Relaxed structures: La2Ni2Zn

In La2Ni2Zn, a fraction x of the Ni atoms was replaced by Pt. Every composition used one cell of 10 atoms with 4 of these sites, and the atoms and the lattice relaxed.

La2Ni2Zn (C2/m), relaxed in optPBE-vdW (VASP):
{"group": "C2/m", "cell": {"a": 7.148, "b": 8.503, "c": 4.377, "beta": 127.62}, "sites": [["La", "4g", 0, 0.2974, 0], ["Ni", "4i", 0.2324, 0.5, 0.733], ["Zn", "2c", 0, 0, 0.5]]}

La4Ni3PtZn2 (Cm), relaxed in r2SCAN (our DFT code):
{"group": "Cm", "cell": {"a": 7.118, "b": 8.528, "c": 7.094, "beta": 102.43}, "sites": [["La", "4b", 0.0041, 0.3056, 0.0062], ["La", "4b", 0.4939, 0.301, 0.496], ["Ni", "2a", 0.1243, 0.5, 0.3776], ["Ni", "2a", 0.3745, 0.5, 0.1239], ["Ni", "2a", 0.3818, 0, 0.6222], ["Pt", "2a", 0.13, 0, 0.8654], ["Zn", "2a", 0.2431, 0.5, 0.7482], ["Zn", "2a", 0.2501, 0, 0.2582]]}

La2NiPtZn (Cm), relaxed in PBEsol (our DFT code):
{"group": "Cm", "cell": {"a": 7.071, "b": 8.542, "c": 4.437, "beta": 128.76}, "sites": [["La", "4b", 0.0036, 0.3026, 0.0038], ["Ni", "2a", 0.2442, 0, 0.2435], ["Pt", "2a", 0.2349, 0.5, 0.7353], ["Zn", "2a", 0.0137, 0, 0.5135]]}

La2NiPtZn (Cm), relaxed in optPBE-vdW (VASP):
{"group": "Cm", "cell": {"a": 7.279, "b": 8.663, "c": 4.495, "beta": 128.04}, "sites": [["La", "4b", 0.0036, 0.2984, 0.0036], ["Ni", "2a", 0.2512, 0, 0.251], ["Pt", "2a", 0.2259, 0.5, 0.726], ["Zn", "2a", 0.0157, 0, 0.5157]]}

La2NiPtZn (Cm), relaxed in r2SCAN (our DFT code):
{"group": "Cm", "cell": {"a": 7.17, "b": 8.623, "c": 4.493, "beta": 128.72}, "sites": [["La", "4b", 0.0039, 0.3027, 0.004], ["Ni", "2a", 0.2424, 0, 0.2419], ["Pt", "2a", 0.2355, 0.5, 0.7358], ["Zn", "2a", 0.0144, 0, 0.5143]]}

La2NiPtZn (Cm), relaxed in HSEsol (our DFT code):
{"group": "Cm", "cell": {"a": 7.134, "b": 8.443, "c": 4.509, "beta": 129.06}, "sites": [["La", "4b", 0.0062, 0.3021, 0.0063], ["Ni", "2a", 0.2411, 0, 0.2407], ["Pt", "2a", 0.2346, 0.5, 0.7349], ["Zn", "2a", 0.012, 0, 0.5119]]}

La2NiPtZn (Cm), relaxed in HSE06 (our DFT code):
{"group": "Cm", "cell": {"a": 7.225, "b": 8.53, "c": 4.556, "beta": 128.95}, "sites": [["La", "4b", 0.0062, 0.3012, 0.0063], ["Ni", "2a", 0.2429, 0, 0.2425], ["Pt", "2a", 0.2332, 0.5, 0.7334], ["Zn", "2a", 0.0116, 0, 0.5116]]}

La4NiPt3Zn2 (Cm), relaxed in r2SCAN (our DFT code):
{"group": "Cm", "cell": {"a": 7.274, "b": 8.651, "c": 7.259, "beta": 102.9}, "sites": [["La", "4b", 0.0002, 0.1947, 0.4983], ["La", "4b", 0.4976, 0.1971, 0.0033], ["Ni", "2a", 0.3771, 0.5, 0.122], ["Pt", "2a", 0.121, 0, 0.8757], ["Pt", "2a", 0.1379, 0.5, 0.3639], ["Pt", "2a", 0.3763, 0, 0.6267], ["Zn", "2a", 0.2429, 0, 0.2498], ["Zn", "2a", 0.249, 0.5, 0.7588]]}

La2Pt2Zn (C2/m), relaxed in PBEsol (our DFT code):
{"group": "C2/m", "cell": {"a": 7.26, "b": 8.579, "c": 4.513, "beta": 128.42}, "sites": [["La", "4g", 0, 0.3055, 0], ["Pt", "4i", 0.2464, 0.5, 0.7467], ["Zn", "2c", 0, 0, 0.5]]}

La2Pt2Zn (C2/m), relaxed in optPBE-vdW (VASP):
{"group": "C2/m", "cell": {"a": 7.453, "b": 8.707, "c": 4.569, "beta": 127.8}, "sites": [["La", "4g", 0, 0.3019, 0], ["Pt", "4i", 0.2418, 0.5, 0.742], ["Zn", "2c", 0, 0, 0.5]]}

La2Pt2Zn (C2/m), relaxed in r2SCAN (our DFT code):
{"group": "C2/m", "cell": {"a": 7.353, "b": 8.67, "c": 4.553, "beta": 128.25}, "sites": [["La", "4g", 0, 0.3053, 0], ["Pt", "4i", 0.2468, 0.5, 0.7471], ["Zn", "2c", 0, 0, 0.5]]}

La2Pt2Zn (C2/m), relaxed in HSEsol (our DFT code):
{"group": "C2/m", "cell": {"a": 7.294, "b": 8.539, "c": 4.557, "beta": 128.66}, "sites": [["La", "4g", 0, 0.306, 0], ["Pt", "4i", 0.2472, 0.5, 0.7477], ["Zn", "2c", 0, 0, 0.5]]}
